Relaxed structures: KCNSe

In KCNSe, one K atom in 8 was replaced by Na, Rb or Cs. All runs used one cell of 32 atoms, in which the atoms and the lattice relaxed.

KCNSe (P21/c), relaxed in r2SCAN+D3(BJ):
{"group": "P2_1/c", "cell": {"a": 4.361, "b": 7.472, "c": 11.951, "beta": 101.17}, "sites": [["C", "4e", 0.3541, 0.2078, 0.8833], ["K", "4e", 0.1186, 0.6921, 0.9013], ["N", "4e", 0.2716, 0.1772, 0.4376], ["Se", "4e", 0.4809, 0.0338, 0.8002]]}

Na substituting for K in KCNSe (P21/c), 1 in 8, relaxed in HSE06:
32
Lattice="4.3431 7.6067 -0.0101 4.7475 -7.8491 0.1597 -2.583 0.2042 -11.959" pbc="T T T"
N 0.576 2.596 -11.316
N 5.051 2.473 -11.22
K 0.884 5.374 -10.699
K 1.099 -2.339 -10.636
C 0.212 1.781 -10.562
C 4.781 1.662 -10.425
Se -0.371 0.52 -9.432
Se 4.351 0.414 -9.213
Se 3.112 4.271 -8.332
Se 3.185 -3.651 -8.17
C 2.424 5.629 -7.396
C 2.611 -2.263 -7.192
Na 6.565 1.123 -6.974
K 1.893 1.465 -7.011
N 2.26 -1.351 -6.551
N 6.747 -1.327 -6.614
N 4.69 1.393 -5.425
N 4.248 -6.417 -5.271
K 0.01 -1.362 -4.83
K 4.608 -1.405 -4.765
C 4.103 2.138 -4.745
C 3.938 -5.568 -4.53
Se 3.159 3.277 -3.735
Se 3.458 -4.265 -3.401
Se 2.277 -0.35 -2.398
Se 6.843 -0.534 -2.305
C 1.714 -1.655 -1.303
C 6.276 -1.818 -1.19
K 5.358 2.325 -1.153
K 5.542 -5.455 -0.973
N 5.696 5.115 -0.583
N 5.915 -2.649 -0.452

Na substituting for K in KCNSe (P21/c), 1 in 8, relaxed in r2SCAN:
32
Lattice="4.239 7.4447 -0.1322 4.6507 -7.6942 0.0958 -2.287 0.2587 -11.5272" pbc="T T T"
N 5.158 2.505 -10.917
N 0.801 2.614 -10.903
K 1.201 5.379 -10.374
K 1.421 -2.153 -10.307
C 4.783 1.674 -10.178
C 0.339 1.788 -10.208
Se -0.387 0.531 -9.164
Se 4.195 0.421 -9.043
Se 3.433 4.153 -8.081
Se 3.446 -3.616 -7.909
C 2.587 5.511 -7.294
C 2.796 -2.182 -7.06
Na 6.444 1.139 -6.879
K 1.845 1.55 -6.791
N 6.704 -1.278 -6.671
N 2.388 -1.23 -6.503
N 4.631 1.385 -5.271
N 4.185 -6.325 -5.06
K 0.219 -1.402 -4.732
K 4.712 -1.407 -4.727
C 3.99 2.131 -4.632
C 3.824 -5.434 -4.384
Se 2.973 3.27 -3.7
Se 3.27 -4.083 -3.355
Se 6.962 -0.502 -2.351
Se 2.466 -0.303 -2.35
C 6.295 -1.787 -1.296
C 1.812 -1.611 -1.315
K 5.187 2.207 -1.228
K 5.367 -5.41 -1.021
N 5.866 -2.628 -0.598
N 1.383 -2.454 -0.621

Rb substituting for K in KCNSe (P21/c), 1 in 8, relaxed in r2SCAN+D3(BJ):
32
Lattice="4.4354 7.5253 -0.0276 4.3725 -7.4851 -0.067 -2.1868 -0.0448 -11.6925" pbc="T T T"
N 0.897 2.427 -10.963
N 5.334 2.438 -11.008
K 1.467 -2.335 -10.612
K 1.502 5.2 -10.624
C 0.415 1.549 -10.351
C 4.813 1.566 -10.42
Se 4.022 0.238 -9.524
Se -0.322 0.216 -9.415
Se 3.729 -3.42 -8.303
Se 3.659 4.022 -8.267
C 2.94 -2.179 -7.282
C 2.95 5.289 -7.22
K 1.869 1.407 -7.075
Rb 6.216 1.547 -7.074
N 2.427 -1.366 -6.609
N 2.487 6.122 -6.536
N -0.113 1.322 -5.094
N 4.038 1.292 -5.104
K 0.369 -1.456 -4.691
K 4.752 -1.46 -4.734
C 3.744 -5.322 -4.525
C 3.617 2.183 -4.464
Se 2.939 -4.049 -3.561
Se 2.973 3.529 -3.478
Se 2.554 -0.274 -2.352
Se 6.955 -0.228 -2.404
C 6.196 -1.538 -1.454
C 1.809 -1.587 -1.395
K 5.141 -5.173 -1.21
K 5.158 2.312 -1.177
N 1.326 -2.458 -0.774
N 5.703 -2.403 -0.831

Cs substituting for K in KCNSe (P21/c), 1 in 8, relaxed in HSE06:
32
Lattice="4.8713 7.9868 0.144 4.5068 -7.77 -0.0045 -2.6517 -0.1737 -12.0587" pbc="T T T"
N 0.746 -5.384 -11.374
N 0.854 2.507 -11.324
K 1.007 -2.583 -10.913
K 1.213 5.32 -10.878
C 0.447 1.641 -10.654
C 5.105 1.736 -10.638
Se 4.289 0.403 -9.759
Se -0.202 0.316 -9.639
Se 3.419 -3.342 -8.538
Se 3.472 4.302 -8.376
C 2.727 -2.166 -7.378
K 1.988 1.386 -7.186
C 2.887 5.553 -7.225
Cs 6.537 1.758 -7.095
N 2.279 -1.415 -6.606
N 2.51 6.359 -6.471
N -0.129 1.325 -5.302
N 4.076 1.336 -5.14
K 0.037 -1.483 -4.829
K 4.7 -1.435 -4.745
C 3.955 -5.614 -4.603
C 3.845 2.244 -4.443
Se 3.272 -4.327 -3.556
Se 3.473 3.64 -3.382
Se 2.275 -0.431 -2.412
Se 6.965 -0.276 -2.353
C 1.645 -1.726 -1.349
C 6.306 -1.57 -1.3
K 5.619 -5.218 -1.12
K 5.777 2.609 -1.006
N 5.899 -2.414 -0.602
N 6.122 5.41 -0.507
